Relaxed structures from a DFT study of Au on C's site in C (Fd-3m)

They can include metastable forms and reference structures, such as a clean host or a free molecule. Learned potentials proposed many of the starting structures, and made any amorphous part.

A periodic cell (AuC127, atomic moments summing to 2.3 μB), relaxed in r2SCAN:
128
Lattice="7.1195 -7.1195 0 7.1195 0 7.1195 0 -7.1195 7.1195" pbc="T T T"
C 4.863 -3.972 1.332
C 3.143 -2.252 1.333
C 6.466 -5.576 1.54
C 1.535 -0.644 1.535
C 3.992 -4.89 2.226
C 2.225 -3.123 2.227
C 7.583 -8.494 2.265
C 5.739 -6.656 2.267
C 6.676 -7.561 3.123
C 4.863 -5.784 3.144
C 8.453 -5.785 3.123
C 3.112 -4.004 3.112
C 6.673 -3.973 3.143
C 1.332 -2.252 3.143
C 4.895 -2.222 3.112
C 3.143 -0.443 3.142
C 7.565 -10.233 4.003
C 5.783 -8.452 4.006
C 9.344 -8.456 4.013
C 4.001 -6.672 4.003
C 7.562 -6.673 4.008
C 2.225 -4.889 3.993
C 5.778 -4.89 4.014
C 4.002 -3.113 4.003
C 6.674 -9.342 4.894
C 4.895 -7.563 4.894
C 8.454 -7.563 4.897
C 3.143 -5.783 4.865
C 6.673 -5.783 4.897
C 10.233 -5.783 4.894
C 1.332 -3.974 4.864
C 4.895 -4.005 4.895
C 8.455 -4.004 4.894
C 6.673 -2.253 4.863
C 3.112 -2.222 4.894
C 4.863 -0.442 4.862
C 7.583 -11.971 5.741
C 2.264 -6.654 5.741
C 5.783 -10.23 5.783
C 9.344 -10.223 5.779
C 4.005 -8.451 5.784
C 7.562 -8.451 5.784
C 11.111 -8.455 5.78
C 5.783 -6.673 5.784
C 9.341 -6.672 5.784
C 4.012 -4.89 5.78
C 7.563 -4.894 5.784
C 5.778 -3.124 5.78
C 1.535 -5.582 6.472
C 6.466 -0.65 6.466
C 6.676 -11.113 6.674
C 4.895 -9.341 6.673
C 8.454 -9.339 6.673
C 3.123 -7.56 6.675
C 6.674 -7.562 6.673
C 10.23 -7.563 6.673
C 4.897 -5.783 6.673
C 8.453 -5.783 6.673
C 12.004 -5.784 6.674
C 3.143 -3.974 6.673
C 6.674 -4.007 6.673
C 10.233 -4.004 6.673
C 4.863 -2.254 6.674
C 8.453 -2.233 6.675
C 9.384 -11.971 7.545
C 12.858 -8.496 7.547
Au 7.556 -13.792 7.563
C 5.739 -11.969 7.579
C 4.001 -10.232 7.563
C 7.562 -10.227 7.563
C 11.121 -10.233 7.563
C 2.265 -8.494 7.581
C 5.783 -8.451 7.563
C 9.341 -8.451 7.563
C 4.007 -6.673 7.563
C 7.562 -6.673 7.563
C 11.117 -6.673 7.563
C 5.783 -4.894 7.563
C 9.341 -4.894 7.562
C 7.562 -3.118 7.563
C 8.453 -11.113 8.451
C 6.674 -9.339 8.453
C 10.233 -9.342 8.453
C 4.897 -7.563 8.453
C 8.454 -7.563 8.453
C 12.004 -7.561 8.451
C 3.123 -5.785 8.451
C 6.674 -5.783 8.452
C 10.23 -5.783 8.453
C 4.895 -4.004 8.453
C 8.454 -4.007 8.453
C 6.676 -2.232 8.452
C 11.124 -12.014 9.342
C 5.778 -10.222 9.345
C 9.342 -10.23 9.342
C 12.902 -10.235 9.342
C 4.012 -8.456 9.346
C 7.563 -8.452 9.342
C 11.12 -8.452 9.342
C 5.783 -6.673 9.341
C 9.341 -6.673 9.341
C 7.562 -4.894 9.341
C 9.384 -13.811 9.384
C 7.547 -11.969 9.386
C 10.234 -11.123 10.232
C 8.455 -9.341 10.232
C 12.014 -9.342 10.232
C 6.673 -7.563 10.229
C 10.233 -7.563 10.232
C 4.895 -5.783 10.231
C 8.454 -5.783 10.229
C 6.674 -4.004 10.232
C 11.121 -13.793 11.122
C 9.342 -12.013 11.125
C 12.902 -12.013 11.12
C 7.565 -10.232 11.123
C 11.122 -10.233 11.123
C 5.778 -8.455 11.112
C 9.342 -8.451 11.121
C 7.562 -6.673 11.117
C 12.015 -11.123 12.013
C 10.234 -9.342 12.013
C 8.453 -7.56 12.003
C 6.676 -5.784 12.003
C 12.858 -13.809 12.859
C 11.12 -12.013 12.903
C 9.342 -10.234 12.903
C 7.547 -8.496 12.859

A periodic cell (AuC127, charge +2, atomic moments summing to 0.8 μB), relaxed in r2SCAN:
128
Lattice="7.1195 -7.1195 0 7.1195 0 7.1195 0 -7.1195 7.1195" pbc="T T T"
C 4.874 -3.974 1.348
C 3.148 -2.255 1.353
C 6.497 -5.601 1.519
C 1.52 -0.677 1.577
C 4.001 -4.89 2.231
C 2.23 -3.127 2.237
C 7.579 -8.513 2.292
C 5.759 -6.663 2.264
C 6.681 -7.566 3.141
C 4.875 -5.773 3.145
C 8.457 -5.788 3.138
C 3.122 -4.003 3.116
C 6.664 -3.974 3.146
C 4.899 -2.221 3.118
C 1.342 -2.262 3.16
C 3.149 -0.454 3.155
C 7.565 -10.23 4.008
C 5.781 -8.453 4.017
C 9.35 -8.459 4.026
C 4.009 -6.672 4.004
C 7.566 -6.674 4.022
C 2.231 -4.883 3.991
C 5.784 -4.888 4.021
C 4.009 -3.111 4.008
C 6.679 -9.339 4.901
C 4.896 -7.559 4.902
C 8.46 -7.563 4.908
C 3.149 -5.769 4.863
C 6.678 -5.782 4.906
C 10.238 -5.782 4.902
C 1.341 -3.96 4.857
C 4.899 -4.001 4.899
C 8.459 -4.003 4.901
C 3.122 -2.219 4.901
C 6.664 -2.247 4.871
C 4.875 -0.448 4.871
C 7.579 -11.948 5.724
C 2.263 -6.65 5.738
C 5.782 -10.223 5.786
C 9.35 -10.214 5.78
C 11.121 -8.451 5.787
C 4.003 -8.45 5.789
C 7.565 -8.448 5.791
C 5.786 -6.671 5.792
C 9.346 -6.67 5.792
C 4.018 -4.886 5.782
C 7.567 -4.893 5.791
C 5.785 -3.123 5.786
C 1.519 -5.545 6.44
C 6.497 -0.62 6.498
C 6.682 -11.1 6.673
C 4.896 -9.337 6.68
C 8.46 -9.332 6.676
C 3.122 -7.555 6.683
C 6.677 -7.559 6.68
C 10.234 -7.561 6.678
C 4.9 -5.78 6.678
C 8.457 -5.782 6.68
C 12.008 -5.785 6.682
C 3.148 -3.966 6.664
C 6.678 -4.008 6.68
C 10.237 -4.004 6.68
C 4.875 -2.247 6.669
C 8.456 -2.239 6.686
C 9.381 -11.963 7.549
Au 7.627 -13.791 7.567
C 5.759 -11.976 7.573
C 4.009 -10.234 7.566
C 7.565 -10.218 7.565
C 11.129 -10.227 7.57
C 2.262 -8.498 7.588
C 12.879 -8.484 7.562
C 5.786 -8.448 7.567
C 9.345 -8.447 7.569
C 4.009 -6.671 7.568
C 7.566 -6.67 7.568
C 11.12 -6.671 7.568
C 5.786 -4.894 7.569
C 9.346 -4.894 7.568
C 7.566 -3.123 7.571
C 8.456 -11.102 8.45
C 6.677 -9.333 8.457
C 10.237 -9.337 8.456
C 4.9 -7.561 8.458
C 8.457 -7.559 8.457
C 12.008 -7.556 8.454
C 3.122 -5.787 8.453
C 6.678 -5.782 8.456
C 10.234 -5.78 8.458
C 4.896 -4.005 8.457
C 8.46 -4.009 8.46
C 6.682 -2.242 8.463
C 11.123 -12.011 9.347
C 9.347 -10.226 9.347
C 12.901 -10.238 9.35
C 7.567 -8.448 9.345
C 11.124 -8.45 9.347
C 5.786 -6.67 9.345
C 9.346 -6.671 9.344
C 7.564 -4.893 9.345
C 9.383 -13.812 9.398
C 7.566 -11.978 9.381
C 5.785 -10.219 9.35
C 4.018 -8.456 9.354
C 10.235 -11.121 10.237
C 8.458 -9.338 10.235
C 12.017 -9.34 10.237
C 6.677 -7.559 10.23
C 10.238 -7.559 10.234
C 4.896 -5.782 10.234
C 8.46 -5.779 10.229
C 6.679 -4.003 10.236
C 11.129 -13.789 11.132
C 9.348 -12.011 11.133
C 12.901 -12.008 11.12
C 7.574 -10.231 11.128
C 11.125 -10.23 11.128
C 5.784 -8.453 11.115
C 9.348 -8.45 11.122
C 7.566 -6.667 11.114
C 12.017 -11.121 12.018
C 10.235 -9.34 12.018
C 8.457 -7.553 11.997
C 6.681 -5.775 11.995
C 12.878 -13.797 12.872
C 11.125 -12.011 12.908
C 9.347 -10.235 12.908
C 7.566 -8.482 12.874

A periodic cell (AuC279, charge -1, atomic moments summing to 1.5 μB), relaxed in r2SCAN:
280
Lattice="0 -7.1195 10.6792 -7.1195 -10.6792 0 10.6792 0 -7.1195" pbc="T T T"
C 9.306 -1.378 -6.694
C 4.892 -7.55 -5.791
C 6.676 -5.78 -5.786
C 8.451 -4.009 -5.782
C 8.449 -0.445 -5.786
C 2.921 -9.16 -5.599
C 2.185 -10.215 -4.851
C 3.981 -8.412 -4.854
C 5.781 -6.67 -4.898
C 7.563 -4.895 -4.894
C 5.782 -3.114 -4.894
C 9.345 -3.122 -4.892
C 7.564 -1.335 -4.895
C 3.116 -11.132 -3.988
C 1.297 -9.346 -3.965
C 4.892 -9.348 -3.993
C 6.669 -7.566 -4.008
C 3.113 -7.526 -3.968
C 4.893 -5.777 -4.002
C 6.674 -4.002 -4.005
C 4.893 -2.225 -4.003
C 8.455 -2.226 -4.004
C 6.673 -0.446 -4.001
C 2.223 -12.015 -3.108
C 0.425 -10.232 -3.093
C 4.002 -10.234 -3.109
C 5.781 -8.455 -3.113
C 2.216 -8.446 -3.098
C 0.446 -6.671 -3.113
C 4 -6.653 -3.097
C 7.56 -6.677 -3.118
C 2.226 -4.89 -3.11
C 5.783 -4.891 -3.115
C 4.004 -3.112 -3.111
C 7.564 -3.114 -3.116
C 5.785 -1.336 -3.114
C 3.113 -12.91 -2.219
C -2.222 -11.123 -2.226
C 1.329 -11.125 -2.217
C 4.896 -11.122 -2.223
C -0.455 -9.344 -2.212
C 3.11 -9.341 -2.22
C 1.331 -7.56 -2.215
C 4.889 -7.56 -2.224
C -0.441 -5.782 -2.224
C 3.116 -5.773 -2.213
C 6.671 -5.784 -2.228
C 1.338 -4.006 -2.224
C 4.895 -4.002 -2.222
C 8.453 -4.005 -2.228
C 3.113 -2.222 -2.22
C 6.675 -2.225 -2.224
C 2.221 -13.795 -1.335
C 0.443 -12.014 -1.331
C 4.005 -12.005 -1.342
C -1.34 -10.232 -1.327
C 2.221 -10.232 -1.332
C 5.784 -10.232 -1.335
C 0.441 -8.451 -1.328
C 4.001 -8.453 -1.334
C 7.56 -8.455 -1.339
C -3.099 -8.443 -1.344
C -1.329 -6.669 -1.335
C 2.224 -6.67 -1.328
C 5.778 -6.675 -1.341
C 0.448 -4.894 -1.333
C 4.005 -4.89 -1.327
C 7.563 -4.895 -1.34
C 2.226 -3.116 -1.329
C 5.787 -3.114 -1.334
C 4.004 -1.332 -1.33
C 3.114 -14.679 -0.452
C 4.894 -12.884 -0.464
C 6.663 -7.563 -0.457
C 8.45 -5.784 -0.454
C 1.333 -12.904 -0.443
C -4.003 -11.119 -0.439
C -0.447 -11.124 -0.442
C 3.112 -11.12 -0.447
C -2.226 -9.34 -0.443
C 1.332 -9.342 -0.442
C 4.891 -9.343 -0.447
C -0.445 -7.561 -0.441
C 3.114 -7.563 -0.442
C -3.963 -7.516 -0.449
C -2.211 -5.77 -0.444
C 1.336 -5.784 -0.44
C 4.895 -5.785 -0.444
C -0.441 -4.006 -0.443
C 3.121 -4.007 -0.437
C 6.676 -4.007 -0.446
C 1.336 -2.236 -0.436
C 4.899 -2.228 -0.442
C 0.446 -13.796 0.445
C 4.007 -13.758 0.409
C -1.333 -12.015 0.448
C 2.222 -12.008 0.443
C 5.786 -12.005 0.437
Au -6.584 -10.234 0.445
C -3.116 -10.234 0.448
C 0.443 -10.232 0.447
C 4.002 -10.232 0.443
C -1.335 -8.451 0.447
C 2.224 -8.454 0.447
C 5.779 -8.456 0.44
C -4.855 -8.396 0.406
C 0.446 -6.674 0.449
C 4.005 -6.676 0.446
C 7.547 -6.68 0.422
C -3.091 -6.649 0.44
C -1.328 -4.89 0.446
C 5.792 -4.903 0.446
C 9.344 -4.895 0.437
C 2.227 -4.898 0.451
C 0.448 -3.121 0.452
C 4.031 -3.139 0.454
C 2.267 -1.391 0.486
C 1.337 -14.684 1.333
C -3.961 -12.951 1.342
C -0.443 -12.905 1.336
C 3.112 -12.894 1.325
C -2.222 -11.126 1.339
C 1.332 -11.12 1.333
C 4.892 -11.121 1.33
C -4.005 -9.348 1.331
C -0.446 -9.342 1.337
C 3.113 -9.343 1.334
C 6.667 -9.347 1.33
C -2.223 -7.56 1.335
C 1.335 -7.564 1.337
C 4.894 -7.566 1.333
C 8.419 -7.564 1.295
C -0.443 -5.785 1.338
C 3.117 -5.788 1.338
C 6.676 -5.79 1.33
C 10.237 -5.777 1.317
C 1.339 -4.013 1.343
C 4.91 -4.021 1.335
C -0.441 -2.241 1.345
C -5.596 -11.374 1.588
C 4.032 -15.498 2.147
C -1.328 -13.8 2.226
C 2.224 -13.786 2.222
C -3.097 -12.024 2.237
C 0.444 -12.01 2.224
C 4.002 -12.009 2.219
C -1.334 -10.233 2.227
C 2.224 -10.232 2.224
C 5.779 -10.237 2.221
C -3.118 -8.456 2.222
C 0.445 -8.454 2.226
C 4.005 -8.455 2.224
C 7.551 -8.463 2.216
C -1.334 -6.676 2.226
C 2.226 -6.677 2.227
C 5.786 -6.679 2.223
C 9.306 -6.695 2.18
C 0.447 -4.901 2.23
C 4.012 -4.904 2.228
C 7.567 -4.898 2.224
C 2.235 -3.14 2.243
C -6.647 -12.09 2.303
C -4.854 -10.272 2.283
C 1.331 -16.467 3.114
C -0.444 -14.684 3.113
C 3.117 -14.667 3.104
C -2.215 -12.909 3.119
C 1.33 -12.897 3.112
C 4.892 -12.898 3.108
C -0.444 -11.122 3.115
C 3.113 -11.121 3.112
C 6.663 -11.133 3.114
C 8.418 -9.383 3.116
C -2.222 -9.344 3.118
C 1.335 -9.343 3.114
C 4.893 -9.346 3.113
C -0.444 -7.564 3.116
C 3.116 -7.566 3.115
C 6.673 -7.569 3.112
C -2.228 -5.788 3.115
C 1.337 -5.79 3.119
C 4.899 -5.79 3.114
C -0.445 -4.016 3.124
C 3.122 -4.019 3.122
C -5.789 -12.967 3.178
C -3.962 -11.127 3.162
C -1.331 -15.576 4.003
C 2.187 -15.532 4.022
C -3.109 -13.798 4.007
C 0.428 -13.776 4.005
C 4.001 -13.785 4
C -4.886 -12.028 4.027
C -1.334 -12.01 4.009
C 2.223 -12.01 4.002
C 5.778 -12.016 4.002
C 7.545 -10.255 4.002
C -3.092 -10.238 4.028
C 0.446 -10.233 4.004
C 4.004 -10.234 4.003
C -1.334 -8.454 4.003
C 2.226 -8.456 4.004
C 5.784 -8.458 4.003
C 0.446 -6.678 4.006
C 4.009 -6.679 4.004
C 7.565 -6.676 4.002
C -1.337 -4.901 4.005
C 2.23 -4.906 4.012
C 0.449 -3.152 4.04
C -0.442 -16.464 4.892
C -2.22 -14.685 4.893
C 1.3 -14.646 4.892
C -3.998 -12.908 4.903
C -0.452 -12.896 4.891
C 3.112 -12.896 4.894
C -2.213 -11.121 4.907
C 1.335 -11.122 4.893
C 4.893 -11.123 4.894
C -4.003 -9.344 4.896
C -0.443 -9.344 4.894
C 3.116 -9.345 4.893
C 6.671 -9.348 4.895
C -2.228 -7.566 4.891
C 1.337 -7.566 4.894
C 4.898 -7.567 4.893
C -0.446 -5.789 4.895
C 3.12 -5.79 4.895
C 1.336 -4.026 4.913
C -3.107 -15.574 5.778
C 0.433 -15.567 5.791
C -4.889 -13.795 5.784
C -1.336 -13.791 5.785
C 2.218 -13.777 5.79
C -3.109 -12.015 5.79
C 0.444 -12.015 5.78
C 4.003 -12.01 5.785
C -1.328 -10.237 5.787
C 2.226 -10.233 5.782
C 0.447 -8.456 5.782
C 4.006 -8.456 5.782
C -1.337 -6.677 5.78
C 2.229 -6.678 5.783
C 5.793 -6.675 5.778
C 0.447 -4.905 5.791
C -2.209 -16.465 6.661
C -3.998 -14.682 6.665
C -0.448 -14.68 6.677
C -2.223 -12.904 6.676
C 1.334 -12.896 6.677
C -4.003 -11.12 6.673
C -0.439 -11.132 6.668
C 3.114 -11.12 6.677
C -2.226 -9.346 6.667
C 1.337 -9.348 6.67
C -0.446 -7.567 6.668
C 3.122 -7.565 6.67
C 1.339 -5.787 6.672
C -3.089 -17.349 7.54
C -4.885 -15.561 7.542
C 0.446 -10.252 7.548
C -1.341 -8.462 7.548
C -1.332 -15.57 7.564
C -3.112 -13.791 7.563
C -1.332 -12.017 7.563
C -3.114 -10.234 7.561
C 2.225 -8.453 7.562
C 0.445 -6.675 7.558
C -3.961 -16.461 8.407
C -5.79 -14.621 8.391
C -4.002 -12.892 8.448
C -0.444 -9.381 8.419
C 1.336 -7.56 8.442
C -2.216 -14.678 8.452
C -2.225 -11.128 8.451
C -4.853 -17.316 9.287
C -4.888 -13.77 9.327
C -3.113 -12.011 9.34
C -1.34 -10.248 9.338
C 0.425 -8.496 9.304
C -5.595 -16.213 9.981
C -0.638 -7.749 10.048

A periodic cell (AuC279, charge +1, atomic moments summing to 1.5 μB), relaxed in r2SCAN:
280
Lattice="0 -7.1195 10.6792 -7.1195 -10.6792 0 10.6792 0 -7.1195" pbc="T T T"
C 9.311 -1.366 -6.68
Au 4.049 -10.198 -6.633
C 4.886 -7.551 -5.792
C 6.675 -5.781 -5.786
C 8.453 -4.009 -5.783
C 8.434 -0.441 -5.781
C 2.869 -9.145 -5.585
C 3.98 -8.412 -4.853
C 5.782 -6.672 -4.896
C 7.563 -4.896 -4.894
C 5.782 -3.117 -4.894
C 9.344 -3.121 -4.891
C 7.558 -1.338 -4.893
C 2.162 -10.215 -4.839
C 3.114 -11.124 -3.987
C 1.284 -9.338 -3.956
C 4.887 -9.35 -3.992
C 6.67 -7.566 -4.008
C 3.1 -7.525 -3.967
C 4.892 -5.779 -4.003
C 6.674 -4.005 -4.005
C 4.894 -2.227 -4.004
C 8.454 -2.225 -4.005
C 6.669 -0.446 -4.001
C 2.222 -12.016 -3.109
C 0.42 -10.234 -3.09
C 4.001 -10.235 -3.106
C 5.782 -8.454 -3.114
C 2.211 -8.445 -3.093
C 0.442 -6.67 -3.111
C 4.001 -6.657 -3.098
C 7.561 -6.677 -3.118
C 2.225 -4.89 -3.111
C 5.784 -4.893 -3.115
C 4.005 -3.115 -3.114
C 7.565 -3.116 -3.116
C 5.786 -1.339 -3.115
C 3.114 -12.909 -2.22
C -2.218 -11.126 -2.228
C 1.329 -11.125 -2.216
C 4.895 -11.124 -2.221
C -0.457 -9.343 -2.211
C 3.109 -9.341 -2.217
C 1.328 -7.557 -2.212
C 4.891 -7.562 -2.222
C -0.443 -5.781 -2.223
C 3.113 -5.775 -2.215
C 6.672 -5.786 -2.228
C 1.337 -4.006 -2.224
C 4.895 -4.004 -2.224
C 8.453 -4.006 -2.227
C 3.117 -2.225 -2.224
C 6.677 -2.227 -2.225
C 2.222 -13.795 -1.336
C 0.444 -12.017 -1.331
C 4.004 -12.009 -1.338
C -1.337 -10.235 -1.329
C 2.221 -10.233 -1.331
C 5.784 -10.232 -1.334
C 0.44 -8.452 -1.327
C 4.001 -8.453 -1.333
C 7.561 -8.454 -1.339
C -3.094 -8.446 -1.346
C -1.33 -6.669 -1.335
C 2.223 -6.67 -1.328
C 5.782 -6.675 -1.338
C 0.447 -4.895 -1.333
C 4.006 -4.894 -1.331
C 7.564 -4.896 -1.339
C 2.229 -3.12 -1.334
C 5.79 -3.118 -1.336
C 4.013 -1.338 -1.336
C 3.115 -14.681 -0.452
C 4.895 -12.891 -0.458
C 6.667 -7.566 -0.453
C -3.967 -7.526 -0.457
C 8.452 -5.786 -0.453
C 1.334 -12.906 -0.444
C -3.985 -11.126 -0.444
C -0.445 -11.125 -0.442
C 3.112 -11.122 -0.445
C -2.219 -9.342 -0.444
C 1.332 -9.343 -0.441
C 4.891 -9.343 -0.446
C -0.445 -7.561 -0.441
C 3.113 -7.563 -0.442
C -2.216 -5.775 -0.446
C 1.335 -5.784 -0.44
C 4.895 -5.787 -0.445
C -0.443 -4.009 -0.444
C 3.121 -4.011 -0.441
C 6.678 -4.009 -0.446
C 1.34 -2.242 -0.437
C 4.904 -2.232 -0.445
C 0.446 -13.797 0.445
C 4.005 -13.77 0.42
C -1.33 -12.018 0.446
C 2.222 -12.011 0.443
C 5.785 -12.007 0.439
C -3.104 -10.237 0.444
C 0.444 -10.233 0.447
C 4.002 -10.233 0.444
C -1.333 -8.453 0.447
C 2.223 -8.454 0.447
C 5.779 -8.456 0.441
C -4.852 -8.412 0.421
C -3.098 -6.657 0.443
C 0.445 -6.674 0.448
C 4.005 -6.677 0.445
C 7.552 -6.676 0.43
C -1.331 -4.893 0.446
C 2.228 -4.899 0.448
C 5.79 -4.902 0.444
C 9.343 -4.894 0.438
C 0.449 -3.125 0.448
C 4.031 -3.141 0.447
C 2.284 -1.397 0.467
C 1.336 -14.685 1.334
C -3.953 -12.956 1.342
C -0.442 -12.906 1.335
C 3.113 -12.896 1.328
C -2.216 -11.128 1.338
C 1.333 -11.122 1.334
C 4.892 -11.122 1.332
C -3.99 -9.351 1.33
C -0.444 -9.343 1.336
C 3.113 -9.344 1.334
C 6.666 -9.348 1.329
C -2.221 -7.562 1.335
C 1.335 -7.565 1.337
C 4.893 -7.566 1.333
C 8.423 -7.573 1.301
C -0.444 -5.786 1.337
C 3.117 -5.789 1.337
C 6.673 -5.789 1.331
C 10.239 -5.782 1.314
C 1.34 -4.015 1.341
C 4.909 -4.02 1.335
C -0.438 -2.243 1.339
C -5.572 -11.368 1.546
C 4.024 -15.519 2.163
C -1.329 -13.799 2.224
C 2.222 -13.788 2.221
C -3.092 -12.027 2.234
C 0.444 -12.011 2.223
C 4.002 -12.01 2.221
C -1.332 -10.234 2.226
C 2.223 -10.233 2.224
C 5.78 -10.236 2.222
C -3.113 -8.455 2.224
C 0.445 -8.454 2.226
C 4.004 -8.456 2.223
C 7.549 -8.461 2.218
C -1.334 -6.675 2.226
C 2.226 -6.678 2.226
C 5.783 -6.679 2.223
C 9.309 -6.681 2.19
C 0.447 -4.901 2.229
C 4.011 -4.905 2.226
C 7.56 -4.895 2.222
C 2.238 -3.141 2.237
C -6.654 -12.075 2.282
C -4.849 -10.258 2.271
C 1.315 -16.461 3.117
C -0.448 -14.682 3.114
C 3.114 -14.667 3.113
C -2.214 -12.91 3.12
C 1.33 -12.896 3.113
C 4.894 -12.897 3.11
C -0.444 -11.122 3.115
C 3.113 -11.122 3.113
C 6.667 -11.129 3.113
C 8.423 -9.375 3.107
C -2.22 -9.345 3.117
C 1.335 -9.344 3.114
C 4.892 -9.346 3.113
C -0.444 -7.565 3.115
C 3.116 -7.567 3.114
C 6.668 -7.567 3.112
C -2.227 -5.787 3.115
C 1.337 -5.79 3.117
C 4.897 -5.79 3.114
C -0.445 -4.014 3.121
C 3.123 -4.02 3.121
C -5.778 -12.955 3.164
C -3.964 -11.135 3.155
C -1.336 -15.574 4.003
C 2.162 -15.519 4.022
C -3.11 -13.798 4.007
C 0.421 -13.77 4.005
C 4.001 -13.784 4.001
C -4.885 -12.025 4.025
C -1.335 -12.009 4.008
C 2.222 -12.01 4.003
C 5.781 -12.014 4.003
C -3.098 -10.235 4.023
C 0.446 -10.233 4.003
C 4.003 -10.235 4.003
C 7.551 -10.247 4.006
C -1.333 -8.454 4.004
C 2.226 -8.456 4.003
C 5.782 -8.458 4.003
C 0.446 -6.678 4.005
C 4.007 -6.679 4.003
C 7.553 -6.674 4.004
C -1.337 -4.9 4.005
C 2.228 -4.904 4.008
C 0.447 -3.141 4.029
C -0.451 -16.462 4.894
C -2.223 -14.684 4.893
C 1.285 -14.636 4.9
C -3.998 -12.909 4.903
C -0.456 -12.892 4.895
C 3.11 -12.896 4.896
C -2.217 -11.123 4.903
C 1.334 -11.122 4.893
C 4.892 -11.124 4.894
C -4.005 -9.344 4.896
C -0.444 -9.345 4.893
C 3.115 -9.346 4.892
C 6.668 -9.348 4.895
C -2.227 -7.566 4.891
C 1.337 -7.567 4.892
C 4.895 -7.567 4.892
C -0.445 -5.788 4.893
C 3.119 -5.79 4.893
C 1.337 -4.019 4.905
C -3.109 -15.574 5.778
C 0.422 -15.562 5.794
C -4.891 -13.795 5.783
C -1.34 -13.789 5.785
C 2.212 -13.773 5.792
C -3.111 -12.013 5.789
C 0.442 -12.01 5.783
C 4.003 -12.011 5.785
C -1.332 -10.235 5.785
C 2.226 -10.235 5.782
C 0.446 -8.457 5.781
C 4.007 -8.458 5.781
C -1.337 -6.677 5.78
C 2.229 -6.679 5.78
C 5.787 -6.675 5.78
C 0.446 -4.901 5.786
C -2.213 -16.463 6.662
C -3.997 -14.68 6.664
C -0.455 -14.676 6.68
C -2.225 -12.901 6.675
C 1.329 -12.893 6.681
C -4.005 -11.121 6.673
C -0.445 -11.128 6.67
C 3.114 -11.122 6.676
C -2.229 -9.347 6.667
C 1.337 -9.347 6.669
C -0.446 -7.567 6.666
C 3.121 -7.567 6.666
C 1.339 -5.786 6.666
C -3.09 -17.355 7.54
C -4.882 -15.565 7.54
C -1.34 -8.461 7.549
C -1.335 -15.571 7.565
C -3.112 -13.79 7.562
C -1.334 -12.015 7.563
C -3.116 -10.234 7.561
C 0.448 -10.247 7.552
C 2.229 -8.457 7.559
C 0.448 -6.676 7.552
C -3.955 -16.459 8.404
C -5.779 -14.636 8.403
C -4.001 -12.893 8.447
C -2.227 -11.128 8.45
C -0.451 -9.374 8.423
C 1.339 -7.56 8.435
C -2.217 -14.677 8.451
C -4.836 -17.336 9.283
C -4.888 -13.773 9.331
C -3.114 -12.011 9.342
C -1.339 -10.247 9.339
C 0.44 -8.486 9.312
C -5.579 -16.261 9.99
C -0.612 -7.723 10.07
